Relaxed structures: CF5NS2

In CF5NS2, every F atom was replaced by Cl or I. Each began in the structure of CF5NS2, and the atoms and the lattice relaxed within its symmetry.

CF5NS2 (P-1), relaxed in rev-vdW-DF2 (VASP) (doubtful: two programs disagree under rev-vdW-DF2):
{"group": "P-1", "cell": {"a": 4.781, "b": 7.171, "c": 7.744, "alpha": 83.4, "beta": 89.14, "gamma": 89.68}, "sites": [["C", "2i", 0.1267, 0.4841, 0.7808], ["F", "2i", 0.1284, 0.8616, 0.6431], ["F", "2i", 0.2374, 0.913, 0.9199], ["F", "2i", 0.3452, 0.2356, 0.105], ["F", "2i", 0.4518, 0.289, 0.3822], ["F", "2i", 0.4686, 0.9966, 0.3028], ["N", "2i", 0.2435, 0.6024, 0.8574], ["S", "2i", 0.0257, 0.6766, 0.2954], ["S", "2i", 0.3883, 0.8064, 0.7725]]}

CI5NS2 (P-1), relaxed in rev-vdW-DF2 (VASP) (doubtful: two programs disagree under rev-vdW-DF2):
{"group": "P-1", "cell": {"a": 7.923, "b": 8.738, "c": 9.717, "alpha": 96.03, "beta": 91.57, "gamma": 102.92}, "sites": [["C", "2i", 0.1401, 0.5405, 0.1881], ["I", "2i", 0.0308, 0.0627, 0.3751], ["I", "2i", 0.0673, 0.1595, 0.035], ["I", "2i", 0.3189, 0.6832, 0.517], ["I", "2i", 0.3626, 0.6229, 0.9098], ["I", "2i", 0.4714, 0.9582, 0.1965], ["N", "2i", 0.2002, 0.4808, 0.0907], ["S", "2i", 0.052, 0.6161, 0.3188], ["S", "2i", 0.4629, 0.2316, 0.2681]]}

CI5NS2 (P-1), relaxed in r2SCAN+D3(BJ) (VASP) (doubtful: two programs disagree under rev-vdW-DF2):
{"group": "P-1", "cell": {"a": 8.096, "b": 8.708, "c": 9.724, "alpha": 97.23, "beta": 91.44, "gamma": 101.66}, "sites": [["C", "2i", 0.1474, 0.5403, 0.1806], ["I", "2i", 0.0334, 0.0643, 0.3802], ["I", "2i", 0.0689, 0.1566, 0.0318], ["I", "2i", 0.3132, 0.6699, 0.5066], ["I", "2i", 0.3666, 0.6184, 0.8978], ["I", "2i", 0.4783, 0.9736, 0.2116], ["N", "2i", 0.207, 0.4852, 0.0808], ["S", "2i", 0.0588, 0.6083, 0.3155], ["S", "2i", 0.4678, 0.2456, 0.2776]]}
